Relaxed structures: Sn3PtS7Te

In Sn3PtS7Te, one Pt atom in 4 was replaced by Cr or Nb. All runs used one cell of 48 atoms, in which the atoms and the lattice relaxed.

Sn3PtS7Te (R3m), relaxed in r2SCAN+rVV10:
{"group": "R3m", "cell": {"a": 7.516, "c": 17.597}, "sites": [["Pt", "3a", 0, 0, 0.6231], ["S", "3a", 0, 0, 0.373], ["S", "9b", 0.0339, 0.517, 0.3692], ["S", "9b", 0.1821, 0.3643, 0.2104], ["Sn", "9b", 0.0042, 0.5021, 0.1235], ["Te", "3a", 0, 0, 0.8948]]}

Cr substituting for Pt in Sn3PtS7Te (R3m), 1 in 4, spin-polarized, relaxed in r2SCAN:
{"group": "R3m", "cell": {"a": 15.176, "c": 17.522}, "sites": [["Cr", "3a", 0, 0, 0.6232], ["Pt", "9b", 0.0006, 0.5003, 0.6234], ["S", "3a", 0, 0, 0.3738], ["S", "9b", 0.077, 0.1539, 0.5426], ["S", "9b", 0.0923, 0.1846, 0.0364], ["S", "9b", 0.1523, 0.0761, 0.704], ["S", "9b", 0.167, 0.334, 0.7051], ["S", "9b", 0.1845, 0.0922, 0.2104], ["S", "18c", 0.0175, 0.2578, 0.8767], ["S", "18c", 0.0931, 0.4073, 0.0365], ["Sn", "9b", 0.0846, 0.1692, 0.7868], ["Sn", "9b", 0.1617, 0.0808, 0.4596], ["Sn", "18c", 0.0839, 0.414, 0.7901], ["Te", "3a", 0, 0, 0.8929], ["Te", "9b", 0.0005, 0.5003, 0.8951]]}

Cr substituting for Pt in Sn3PtS7Te (R3m), 1 in 4, spin-polarized, relaxed in PBEsol:
{"group": "R3m", "cell": {"a": 15.05, "c": 17.366}, "sites": [["Cr", "3a", 0, 0, 0.6231], ["Pt", "9b", 0.0006, 0.5003, 0.6231], ["S", "3a", 0, 0, 0.3737], ["S", "9b", 0.0767, 0.1533, 0.5456], ["S", "9b", 0.0917, 0.1833, 0.035], ["S", "9b", 0.1513, 0.0756, 0.7005], ["S", "9b", 0.1675, 0.3349, 0.7032], ["S", "9b", 0.1833, 0.0917, 0.2114], ["S", "18c", 0.0166, 0.2574, 0.8772], ["S", "18c", 0.0928, 0.4078, 0.0356], ["Sn", "9b", 0.0849, 0.1698, 0.7858], ["Sn", "9b", 0.1625, 0.0813, 0.4605], ["Sn", "18c", 0.084, 0.4146, 0.7901], ["Te", "3a", 0, 0, 0.8941], ["Te", "9b", 0.0007, 0.5004, 0.8987]]}

Cr substituting for Pt in Sn3PtS7Te (R3m), 1 in 4, spin-polarized, relaxed in r2SCAN+rVV10:
{"group": "R3m", "cell": {"a": 15.042, "c": 17.446}, "sites": [["Cr", "3a", 0, 0, 0.623], ["Pt", "9b", 0.0005, 0.5003, 0.6234], ["S", "3a", 0, 0, 0.373], ["S", "9b", 0.0778, 0.1557, 0.5429], ["S", "9b", 0.0915, 0.183, 0.0362], ["S", "9b", 0.154, 0.077, 0.7037], ["S", "9b", 0.1671, 0.3341, 0.7043], ["S", "9b", 0.1826, 0.0913, 0.2106], ["S", "18c", 0.0158, 0.257, 0.8769], ["S", "18c", 0.0924, 0.4082, 0.0364], ["Sn", "9b", 0.0844, 0.1689, 0.7868], ["Sn", "9b", 0.1619, 0.081, 0.4596], ["Sn", "18c", 0.0839, 0.4141, 0.79], ["Te", "3a", 0, 0, 0.8939], ["Te", "9b", 0.0007, 0.5003, 0.8961]]}

Nb substituting for Pt in Sn3PtS7Te (R3m), 1 in 4, spin-polarized, relaxed in r2SCAN:
{"group": "R3m", "cell": {"a": 15.165, "c": 17.731}, "sites": [["Nb", "3a", 0, 0, 0.6233], ["Pt", "9b", 0.1668, 0.3336, 0.9563], ["S", "3a", 0, 0, 0.376], ["S", "9b", 0.0006, 0.5003, 0.3735], ["S", "9b", 0.0779, 0.1559, 0.5411], ["S", "9b", 0.0927, 0.1855, 0.0358], ["S", "9b", 0.1543, 0.0772, 0.7065], ["S", "9b", 0.1841, 0.0921, 0.2098], ["S", "18c", 0.0175, 0.2592, 0.8774], ["S", "18c", 0.0925, 0.4073, 0.0355], ["Sn", "9b", 0.0854, 0.1708, 0.7898], ["Sn", "9b", 0.1653, 0.0826, 0.4571], ["Sn", "18c", 0.0837, 0.4148, 0.79], ["Te", "3a", 0, 0, 0.8919], ["Te", "9b", 0.1669, 0.3337, 0.2272]]}

Nb substituting for Pt in Sn3PtS7Te (R3m), 1 in 4, spin-polarized, relaxed in PBEsol:
{"group": "R3m", "cell": {"a": 15.035, "c": 17.564}, "sites": [["Nb", "3a", 0, 0, 0.6225], ["Pt", "9b", 0.167, 0.334, 0.9559], ["S", "3a", 0, 0, 0.3767], ["S", "9b", 0.0003, 0.5002, 0.3713], ["S", "9b", 0.0787, 0.1574, 0.5443], ["S", "9b", 0.0923, 0.1845, 0.0341], ["S", "9b", 0.1556, 0.0778, 0.7044], ["S", "9b", 0.1829, 0.0914, 0.2105], ["S", "18c", 0.0165, 0.2588, 0.8782], ["S", "18c", 0.0921, 0.4083, 0.0342], ["Sn", "9b", 0.0855, 0.171, 0.789], ["Sn", "9b", 0.1662, 0.0831, 0.4582], ["Sn", "18c", 0.0835, 0.4148, 0.7896], ["Te", "3a", 0, 0, 0.8937], ["Te", "9b", 0.0003, 0.5002, 0.8972]]}

Nb substituting for Pt in Sn3PtS7Te (R3m), 1 in 4, spin-polarized, relaxed in r2SCAN+rVV10:
{"group": "R3m", "cell": {"a": 15.032, "c": 17.637}, "sites": [["Nb", "3a", 0, 0, 0.6229], ["Pt", "9b", 0.1669, 0.3337, 0.9562], ["S", "3a", 0, 0, 0.3756], ["S", "9b", 0.0006, 0.5003, 0.3723], ["S", "9b", 0.0788, 0.1576, 0.5424], ["S", "9b", 0.0919, 0.1838, 0.0354], ["S", "9b", 0.156, 0.078, 0.7059], ["S", "9b", 0.1822, 0.0911, 0.2101], ["S", "18c", 0.0157, 0.2583, 0.8778], ["S", "18c", 0.0916, 0.4083, 0.0351], ["Sn", "9b", 0.0854, 0.1709, 0.7897], ["Sn", "9b", 0.1658, 0.0829, 0.4572], ["Sn", "18c", 0.0837, 0.4149, 0.7898], ["Te", "3a", 0, 0, 0.8928], ["Te", "9b", 0.1668, 0.3336, 0.2283]]}
